Crystal record: Pd6AgZn2 (Fmmm)

The starting structure is a calculated one from the Alexandria database (agm005644240).

VASP relaxed the cell in r2SCAN, with PBE PAW potentials (Zn, Pd, Ag), a 450 eV cutoff, Gaussian smearing of 0.1 eV. That geometry also served for the hybrid HSE06 (VASP). A copy was also relaxed with PBEsol (VASP) and the machine-learned potential PET-OMAD-S.

Computing times, on virtual CPUs of a shared Intel Xeon server
Method | k-points | One run
r2SCAN (VASP) | 8×8×8 | not given
r2SCAN (GPAW) | 8×8×8 | 20 min on 8 CPUs
PBEsol (VASP) | 8×8×8 | not given
r2SCAN-L (VASP) | 8×8×8 | not given
HSE06 (VASP) | 8×8×8 | not given
PET-OMAD-S | n/a | under 1 s on 1 CPU
One run is the wall time to compute the 9-atom cell from scratch, at fixed geometry with those k-points, plus any analysis of its bands, orbitals and charges, which differs between methods. HSE06 (VASP) takes its exact exchange from every second k-point along each axis.

HSE06 tends to make a metal's bands too wide and its moments too large, so a GGA is often nearer to measurement. The density of states is a broadened average over interpolated bands, and can be 20% or more from the value at the Fermi level itself.

{"space_group": "Fmmm (No. 69)", "abc_angstrom": [4.089, 10.656, 12.257], "angles": [90, 90, 90], "sites": [["Zn", "8i", 0, 0, 0.3378], ["Pd", "8h", 0, 0.3336, 0], ["Pd", "16m", 0, 0.1581, 0.1716], ["Ag", "4a", 0, 0, 0]]}

Method | Formation energy (eV/atom) | Volume per atom (Å³) | Bulk modulus (GPa) | Density of states at E_F (states/eV per atom)
r2SCAN | −0.294 | 14.83 | n/a | 0.48
HSE06 | n/a | n/a | n/a | 0.27
PBEsol | −0.274 | 14.43 | n/a | 0.56
PET-OMAD-S | −0.285 | 14.41 | 169 | n/a

It has no band gap in r2SCAN, and the states at the Fermi level are mainly Pd d. It has none in HSE06 either.

At 0 K, PET-OMAD-S finds no imaginary vibration in a supercell of 72 atoms.